Relaxed structures: Ba2AuN

In Ba2AuN, every Ba atom was replaced by Ca or Sr. Each began in the structure of Ba2AuN, and the atoms and the lattice relaxed within its symmetry.

Ba2AuN (R-3m), relaxed in HSE06 (our DFT code):
{"group": "R-3m", "cell": {"a": 4.066, "c": 23.979}, "sites": [["Au", "3a", 0, 0, 0], ["Ba", "6c", 0, 0, 0.2281], ["N", "3b", 0, 0, 0.5]]}

Ba2AuN (R-3m), relaxed in LDA (Quantum ESPRESSO):
{"group": "R-3m", "cell": {"a": 3.958, "c": 23.074}, "sites": [["Au", "3a", 0, 0, 0], ["Ba", "6c", 0, 0, 0.231], ["N", "3b", 0, 0, 0.5]]}

Ca2AuN (R-3m), relaxed in HSE06 (our DFT code):
{"group": "R-3m", "cell": {"a": 3.637, "c": 21.484}, "sites": [["Au", "3a", 0, 0, 0], ["Ca", "6c", 0, 0, 0.2239], ["N", "3b", 0, 0, 0.5]]}

Ca2AuN (R-3m), relaxed in PBEsol (our DFT code):
{"group": "R-3m", "cell": {"a": 3.58, "c": 21.156}, "sites": [["Au", "3a", 0, 0, 0], ["Ca", "6c", 0, 0, 0.2252], ["N", "3b", 0, 0, 0.5]]}

Ca2AuN (R-3m), relaxed in r2SCAN (our DFT code):
{"group": "R-3m", "cell": {"a": 3.632, "c": 21.175}, "sites": [["Au", "3a", 0, 0, 0], ["Ca", "6c", 0, 0, 0.225], ["N", "3b", 0, 0, 0.5]]}

Ca2AuN (R-3m), relaxed in LDA (Quantum ESPRESSO):
{"group": "R-3m", "cell": {"a": 3.526, "c": 20.819}, "sites": [["Au", "3a", 0, 0, 0], ["Ca", "6c", 0, 0, 0.2257], ["N", "3b", 0, 0, 0.5]]}

Sr2AuN (R-3m), relaxed in HSE06 (our DFT code):
{"group": "R-3m", "cell": {"a": 3.878, "c": 22.645}, "sites": [["Au", "3a", 0, 0, 0], ["N", "3b", 0, 0, 0.5], ["Sr", "6c", 0, 0, 0.226]]}

Sr2AuN (R-3m), relaxed in PBEsol (our DFT code):
{"group": "R-3m", "cell": {"a": 3.816, "c": 22.206}, "sites": [["Au", "3a", 0, 0, 0], ["N", "3b", 0, 0, 0.5], ["Sr", "6c", 0, 0, 0.2277]]}

Sr2AuN (R-3m), relaxed in LDA (Quantum ESPRESSO):
{"group": "R-3m", "cell": {"a": 3.759, "c": 21.861}, "sites": [["Au", "3a", 0, 0, 0], ["N", "3b", 0, 0, 0.5], ["Sr", "6c", 0, 0, 0.2283]]}

Ca2AuN (R-3m), held on the lattice of Ba2AuN, relaxed in HSE06 (our DFT code):
{"group": "R-3m", "cell": {"a": 4.066, "c": 23.982}, "sites": [["Au", "3a", 0, 0, 0], ["Ca", "6c", 0, 0, 0.2186], ["N", "3b", 0, 0, 0.5]]}

Ca2AuN (R-3m), held on the lattice of Ba2AuN, relaxed in PBEsol (our DFT code):
{"group": "R-3m", "cell": {"a": 3.991, "c": 23.357}, "sites": [["Au", "3a", 0, 0, 0], ["Ca", "6c", 0, 0, 0.2204], ["N", "3b", 0, 0, 0.5]]}

Ca2AuN (R-3m), held on the lattice of Ba2AuN, relaxed in r2SCAN (our DFT code):
{"group": "R-3m", "cell": {"a": 4.066, "c": 23.672}, "sites": [["Au", "3a", 0, 0, 0], ["Ca", "6c", 0, 0, 0.2198], ["N", "3b", 0, 0, 0.5]]}

Ca2AuN (R-3m), held on the lattice of Ba2AuN, relaxed in LDA (Quantum ESPRESSO):
{"group": "R-3m", "cell": {"a": 3.958, "c": 23.076}, "sites": [["Au", "3a", 0, 0, 0], ["Ca", "6c", 0, 0, 0.2206], ["N", "3b", 0, 0, 0.5]]}
